Trigonal BaCuSn2 from first principles

BaCuSn2 was derived from BaPdSn2 (R-3m) by replacing Pd by Cu.

Method
We optimised the atoms and lattice with plane-wave r2SCAN in our DFT code, keeping the symmetry. For comparison we relaxed it with PBEsol (our DFT code).

Computing times, on virtual CPUs of a shared AMD EPYC server
Method | k-points | One run
r2SCAN (our DFT code) | 10×10×10 | 67 s on 1 CPU
PBEsol (our DFT code) | 10×10×10 | 50 s on 1 CPU
r2SCAN+SOC (our DFT code) | 10×10×10 | 86 s on 2 CPUs
HSE06 (our DFT code) | 8×8×8 | 50 s on 6 CPUs
One run is the wall time to compute the 4-atom cell from scratch, at fixed geometry with those k-points, plus any analysis of its bands, orbitals and charges, which differs between methods.

The plasma energy is the unscreened one, from the bands' slopes on the Fermi surface, which was sampled on a fine grid of its own, and not on the k-mesh. It is not the plasmon's energy, which is shifted by transitions between bands. Among metals that have been measured, Drude fits to optical data mostly come within 10% of such values for simple and noble metals. They are up to about 40% lower for transition metals and their compounds, and lower still for strongly correlated ones. The mean over directions is a root mean square. The resistivity is only the part that phonons cause in a perfect, ordered crystal, by the Boltzmann equation with harmonic phonons and no thermal expansion. In tests, half of 74 compounds measured 1.1 to 2 times r2SCAN's value, or 1.2 to 2.1 times PBEsol's, in part from their defects. A quarter measured more, carbides often several times as much, and a few about a third less than was computed. The mean over directions is the inverse of the mean conductivity, and is near a polycrystal's value.

Properties
Formation energy (eV/atom): r2SCAN gives −0.419, PBEsol gives −0.424
Volume per atom (Å³): r2SCAN gives 28.05, PBEsol gives 27.05
Resistivity from phonons at 300 K (mean over directions), in μΩ cm: r2SCAN gives 25.1, PBEsol gives 22.8
Drude plasma energy (mean over directions), in eV: r2SCAN gives 3.92, PBEsol gives 4.02

It has no band gap in r2SCAN. It has none in HSE06 either. GAM in the program VASP disagrees on the formation energy, giving −0.166 eV/atom.

Stability
At 0 K, r2SCAN finds no imaginary vibration in a supercell of 256 atoms.

Structure
The crystal is trigonal (R-3m). Its primitive cell in fractional coordinates:
a, b, c = 4.448, 4.448, 7.035 Å; α, β, γ = 108.43°, 90°, 60°
Cu 0.5 0 0.5
Sn 0.2127 0.5745 0.3618
Sn 0.7873 0.4255 0.6382
Ba 0 0 0